Relaxed structures: K2YBiS4

In K2YBiS4, one Bi atom in 4 was replaced by Cd, Sb or Pb. All runs used one cell of 32 atoms, in which the atoms and the lattice relaxed.

K2YBiS4 (P2/m), relaxed in r2SCAN+SOC:
{"group": "P2/m", "cell": {"a": 7.121, "b": 4.084, "c": 7.695, "beta": 107.72}, "sites": [["Bi", "1g", 0.5, 0, 0.5], ["K", "1a", 0, 0, 0], ["K", "1e", 0.5, 0.5, 0], ["S", "2m", 0.2276, 0, 0.7047], ["S", "2n", 0.2553, 0.5, 0.2906], ["Y", "1f", 0, 0.5, 0.5]]}

K2YBiS4 (P2/m), relaxed in HISS+SOC:
{"group": "P2/m", "cell": {"a": 7.084, "b": 4.066, "c": 7.69, "beta": 107.66}, "sites": [["Bi", "1g", 0.5, 0, 0.5], ["K", "1a", 0, 0, 0], ["K", "1e", 0.5, 0.5, 0], ["S", "2m", 0.2283, 0, 0.7029], ["S", "2n", 0.2574, 0.5, 0.2931], ["Y", "1f", 0, 0.5, 0.5]]}

Cd substituting for Bi in K2YBiS4 (P2/m), 1 in 4, relaxed in r2SCAN:
{"group": "C2/m", "cell": {"a": 14.086, "b": 16.245, "c": 8.711, "beta": 122.64}, "sites": [["Bi", "2d", 0, 0.5, 0.5], ["Bi", "4h", 0, 0.2446, 0.5], ["Cd", "2c", 0, 0, 0.5], ["K", "2a", 0, 0, 0], ["K", "2b", 0, 0.5, 0], ["K", "4g", 0, 0.2489, 0], ["K", "8j", 0.2493, 0.1241, 0.9973], ["S", "4i", 0.2364, 0, 0.704], ["S", "4i", 0.2364, 0.5, 0.7037], ["S", "8j", 0.0161, 0.1239, 0.294], ["S", "8j", 0.0179, 0.3758, 0.2931], ["S", "8j", 0.2377, 0.2501, 0.7046], ["Y", "8j", 0.2481, 0.1239, 0.5029]]}

Cd substituting for Bi in K2YBiS4 (P2/m), 1 in 4, relaxed in PBEsol:
{"group": "C2/m", "cell": {"a": 13.955, "b": 16.066, "c": 8.633, "beta": 122.64}, "sites": [["Bi", "2d", 0, 0.5, 0.5], ["Bi", "4h", 0, 0.2453, 0.5], ["Cd", "2c", 0, 0, 0.5], ["K", "2a", 0, 0, 0], ["K", "2b", 0, 0.5, 0], ["K", "4g", 0, 0.2482, 0], ["K", "8j", 0.2493, 0.1241, 0.9972], ["S", "4i", 0.2368, 0, 0.7046], ["S", "4i", 0.2369, 0.5, 0.7041], ["S", "8j", 0.0159, 0.1232, 0.2937], ["S", "8j", 0.0182, 0.3754, 0.2923], ["S", "8j", 0.2382, 0.2503, 0.7052], ["Y", "8j", 0.2478, 0.124, 0.5025]]}

Cd substituting for Bi in K2YBiS4 (P2/m), 1 in 4, relaxed in r2SCAN+SOC:
{"group": "C2/m", "cell": {"a": 14.098, "b": 16.256, "c": 8.714, "beta": 122.66}, "sites": [["Bi", "2d", 0, 0.5, 0.5], ["Bi", "4h", 0, 0.2442, 0.5], ["Cd", "2c", 0, 0, 0.5], ["K", "2a", 0, 0, 0], ["K", "2b", 0, 0.5, 0], ["K", "4g", 0, 0.2488, 0], ["K", "8j", 0.2495, 0.1241, 0.9976], ["S", "4i", 0.2362, 0, 0.7039], ["S", "4i", 0.2368, 0.5, 0.7039], ["S", "8j", 0.0161, 0.1237, 0.294], ["S", "8j", 0.0181, 0.376, 0.2926], ["S", "8j", 0.2381, 0.2501, 0.7048], ["Y", "8j", 0.2482, 0.1239, 0.5032]]}

Cd substituting for Bi in K2YBiS4 (P2/m), 1 in 4, relaxed in HSE06:
{"group": "C2/m", "cell": {"a": 14.055, "b": 16.227, "c": 8.726, "beta": 122.53}, "sites": [["Bi", "2d", 0, 0.5, 0.5], ["Bi", "4h", 0, 0.2443, 0.5], ["Cd", "2c", 0, 0, 0.5], ["K", "2a", 0, 0, 0], ["K", "2b", 0, 0.5, 0], ["K", "4g", 0, 0.2498, 0], ["K", "8j", 0.249, 0.1241, 0.9969], ["S", "4i", 0.2351, 0.5, 0.7015], ["S", "4i", 0.2352, 0, 0.703], ["S", "8j", 0.0167, 0.1251, 0.2948], ["S", "8j", 0.018, 0.3768, 0.2954], ["S", "8j", 0.2368, 0.2501, 0.7028], ["Y", "8j", 0.2481, 0.1237, 0.5036]]}

Sb substituting for Bi in K2YBiS4 (P2/m), 1 in 4, relaxed in r2SCAN:
{"group": "C2/m", "cell": {"a": 14.193, "b": 16.284, "c": 8.736, "beta": 123.03}, "sites": [["Bi", "2d", 0, 0.5, 0.5], ["Bi", "4h", 0, 0.2493, 0.5], ["K", "2a", 0, 0, 0], ["K", "2b", 0, 0.5, 0], ["K", "4g", 0, 0.2486, 0], ["K", "8j", 0.25, 0.3752, 0.0003], ["S", "4i", 0.2341, 0, 0.7017], ["S", "4i", 0.2383, 0.5, 0.7047], ["S", "8j", 0.0169, 0.1227, 0.294], ["S", "8j", 0.0175, 0.3749, 0.2902], ["S", "8j", 0.2385, 0.2502, 0.7051], ["Sb", "2c", 0, 0, 0.5], ["Y", "8j", 0.2496, 0.1247, 0.5005]]}

Sb substituting for Bi in K2YBiS4 (P2/m), 1 in 4, relaxed in PBEsol:
{"group": "C2/m", "cell": {"a": 14.06, "b": 16.111, "c": 8.655, "beta": 123.07}, "sites": [["Bi", "2d", 0, 0.5, 0.5], ["Bi", "4h", 0, 0.2493, 0.5], ["K", "2a", 0, 0, 0], ["K", "2b", 0, 0.5, 0], ["K", "4g", 0, 0.2484, 0], ["K", "8j", 0.2499, 0.3752, 0.0003], ["S", "4i", 0.2342, 0, 0.7018], ["S", "4i", 0.2388, 0.5, 0.7053], ["S", "8j", 0.0169, 0.1225, 0.2934], ["S", "8j", 0.0175, 0.3748, 0.2893], ["S", "8j", 0.239, 0.2503, 0.7056], ["Sb", "2c", 0, 0, 0.5], ["Y", "8j", 0.2496, 0.1247, 0.5005]]}

Sb substituting for Bi in K2YBiS4 (P2/m), 1 in 4, relaxed in r2SCAN+SOC:
{"group": "C2/m", "cell": {"a": 14.207, "b": 16.291, "c": 8.74, "beta": 123.07}, "sites": [["Bi", "2d", 0, 0.5, 0.5], ["Bi", "4h", 0, 0.2492, 0.5], ["K", "2a", 0, 0, 0], ["K", "2b", 0, 0.5, 0], ["K", "4g", 0, 0.2484, 0], ["K", "8j", 0.2498, 0.3752, 0.0002], ["S", "4i", 0.2341, 0, 0.7017], ["S", "4i", 0.2387, 0.5, 0.7049], ["S", "8j", 0.0169, 0.1224, 0.2938], ["S", "8j", 0.0177, 0.3749, 0.2897], ["S", "8j", 0.2389, 0.2503, 0.7052], ["Sb", "2c", 0, 0, 0.5], ["Y", "8j", 0.2496, 0.1247, 0.5006]]}

Sb substituting for Bi in K2YBiS4 (P2/m), 1 in 4, relaxed in HSE06:
{"group": "C2/m", "cell": {"a": 14.164, "b": 16.259, "c": 8.745, "beta": 122.9}, "sites": [["Bi", "2d", 0, 0.5, 0.5], ["Bi", "4h", 0, 0.2492, 0.5], ["K", "2a", 0, 0, 0], ["K", "2b", 0, 0.5, 0], ["K", "4g", 0, 0.2487, 0], ["K", "8j", 0.2499, 0.3752, 0.0003], ["S", "4i", 0.2332, 0, 0.7], ["S", "4i", 0.2375, 0.5, 0.7031], ["S", "8j", 0.0173, 0.1226, 0.2961], ["S", "8j", 0.018, 0.3749, 0.2923], ["S", "8j", 0.2377, 0.2502, 0.7034], ["Sb", "2c", 0, 0, 0.5], ["Y", "8j", 0.2496, 0.1247, 0.5005]]}

Sb substituting for Bi in K2YBiS4 (P2/m), 1 in 4, relaxed in HISS+SOC:
{"group": "C2/m", "cell": {"a": 14.132, "b": 16.22, "c": 8.722, "beta": 122.92}, "sites": [["Bi", "2d", 0, 0.5, 0.5], ["Bi", "4h", 0, 0.2491, 0.5], ["K", "2a", 0, 0, 0], ["K", "2b", 0, 0.5, 0], ["K", "4g", 0, 0.2485, 0], ["K", "8j", 0.2498, 0.3752, 0.0001], ["S", "4i", 0.2328, 0, 0.6999], ["S", "4i", 0.2375, 0.5, 0.7032], ["S", "8j", 0.0171, 0.1225, 0.2963], ["S", "8j", 0.018, 0.3749, 0.2923], ["S", "8j", 0.2377, 0.2503, 0.7034], ["Sb", "2c", 0, 0, 0.5], ["Y", "8j", 0.2496, 0.1247, 0.5006]]}

Pb substituting for Bi in K2YBiS4 (P2/m), 1 in 4, relaxed in r2SCAN:
{"group": "C2/m", "cell": {"a": 14.209, "b": 16.346, "c": 8.743, "beta": 122.98}, "sites": [["Bi", "2d", 0, 0.5, 0.5], ["Bi", "4h", 0, 0.2492, 0.5], ["K", "2a", 0, 0, 0], ["K", "2b", 0, 0.5, 0], ["K", "4g", 0, 0.2511, 0], ["K", "8j", 0.2495, 0.1247, 0.9988], ["Pb", "2c", 0, 0, 0.5], ["S", "4i", 0.2381, 0.5, 0.705], ["S", "4i", 0.2398, 0, 0.7044], ["S", "8j", 0.0175, 0.3749, 0.2915], ["S", "8j", 0.0182, 0.1265, 0.2906], ["S", "8j", 0.2377, 0.2502, 0.7041], ["Y", "8j", 0.2495, 0.3751, 0.5002]]}

Pb substituting for Bi in K2YBiS4 (P2/m), 1 in 4, relaxed in PBEsol:
{"group": "C2/m", "cell": {"a": 14.073, "b": 16.176, "c": 8.662, "beta": 123.0}, "sites": [["Bi", "2d", 0, 0.5, 0.5], ["Bi", "4h", 0, 0.2492, 0.5], ["K", "2a", 0, 0, 0], ["K", "2b", 0, 0.5, 0], ["K", "4g", 0, 0.251, 0], ["K", "8j", 0.2493, 0.1247, 0.9985], ["Pb", "2c", 0, 0, 0.5], ["S", "4i", 0.2385, 0.5, 0.7055], ["S", "4i", 0.2402, 0, 0.7047], ["S", "8j", 0.0175, 0.3748, 0.2906], ["S", "8j", 0.0184, 0.1265, 0.2898], ["S", "8j", 0.238, 0.2502, 0.7045], ["Y", "8j", 0.2495, 0.3751, 0.5002]]}

Pb substituting for Bi in K2YBiS4 (P2/m), 1 in 4, relaxed in r2SCAN+SOC:
{"group": "C2/m", "cell": {"a": 14.222, "b": 16.35, "c": 8.748, "beta": 123.01}, "sites": [["Bi", "2d", 0, 0.5, 0.5], ["Bi", "4h", 0, 0.2491, 0.5], ["K", "2a", 0, 0, 0], ["K", "2b", 0, 0.5, 0], ["K", "4g", 0, 0.2508, 0], ["K", "8j", 0.2496, 0.1247, 0.9989], ["Pb", "2c", 0, 0, 0.5], ["S", "4i", 0.2386, 0.5, 0.7051], ["S", "4i", 0.2395, 0, 0.7044], ["S", "8j", 0.0178, 0.3749, 0.2909], ["S", "8j", 0.0183, 0.1261, 0.2906], ["S", "8j", 0.2381, 0.2502, 0.7043], ["Y", "8j", 0.2495, 0.3751, 0.5]]}

Pb substituting for Bi in K2YBiS4 (P2/m), 1 in 4, relaxed in HSE06:
{"group": "C2/m", "cell": {"a": 14.194, "b": 16.294, "c": 8.762, "beta": 122.9}, "sites": [["Bi", "2d", 0, 0.5, 0.5], ["Bi", "4h", 0, 0.2489, 0.5], ["K", "2a", 0, 0, 0], ["K", "2b", 0, 0.5, 0], ["K", "4g", 0, 0.2507, 0], ["K", "8j", 0.2497, 0.1248, 0.9991], ["Pb", "2c", 0, 0, 0.5], ["S", "4i", 0.2373, 0.5, 0.7036], ["S", "4i", 0.2384, 0, 0.7025], ["S", "8j", 0.018, 0.3748, 0.2934], ["S", "8j", 0.0183, 0.1257, 0.2925], ["S", "8j", 0.2371, 0.2501, 0.7027], ["Y", "8j", 0.2493, 0.375, 0.5002]]}
